Computed properties of In5TlBi6 (P-4m2)

This crystal was derived from In5GaBi6 (P-4m2; itself made from InBi by substitution) by replacing Ga by Tl.

PBEsol: plane-wave DFT (Quantum ESPRESSO), gave the structure
PET-MAD-S 1.6: machine-learned potential, relaxed for itself
r2SCAN: meta-GGA DFT (VASP), at the PBEsol geometry

Computing times, on virtual CPUs of a shared server
Method | k-points | One run
PBEsol (Quantum ESPRESSO) | 6×6×2 | 2.1 min on 16 CPUs
r2SCAN (VASP) | 6×6×2 | not given
PET-MAD-S 1.6 | n/a | under 1 s on 1 CPU
One run is the wall time to compute the 12-atom cell from scratch, at fixed geometry with those k-points, plus any analysis of its bands, orbitals and charges, which differs between methods.

The density of states is a broadened average over interpolated bands, and can be 20% or more from the value at the Fermi level itself.

The crystal is tetragonal (P-4m2). Its primitive cell in POSCAR format:
In5TlBi6
1.0
0 0 4.9417
-4.9417 0 0
0 -14.3326 0
Tl In Bi
1 5 6
Direct
0 0 0
0.5 0.5 0.6662
0 0 0.6661
0.5 0.5 0
0.5 0.5 0.3338
0 0 0.3339
0.5 0 0.8008
0 0.5 0.8613
0.5 0 0.1387
0 0.5 0.1992
0.5 0 0.4676
0 0.5 0.5324

Property | Method and value
Formation energy (eV/atom) | PBEsol gives −0.008, PET-MAD-S 1.6 gives 0.001
Volume per atom (Å³) | PBEsol gives 29.17, PET-MAD-S 1.6 gives 30.77
Bulk modulus (GPa) | PET-MAD-S 1.6 gives 33
Density of states within 0.4 eV of E_F (states/eV per atom) | PBEsol gives 0.33, r2SCAN gives 0.28
Highest phonon at Γ (cm⁻¹) | PET-MAD-S 1.6 gives 122

It has no band gap in PBEsol. With 8×8×3 k-points in place of 6×6×2, PBEsol gives a density of states within 0.4 eV of E_F of 0.38 states/eV per atom.

At 0 K, local-orbital LDA in the program CP2K finds no imaginary vibration at the zone centre.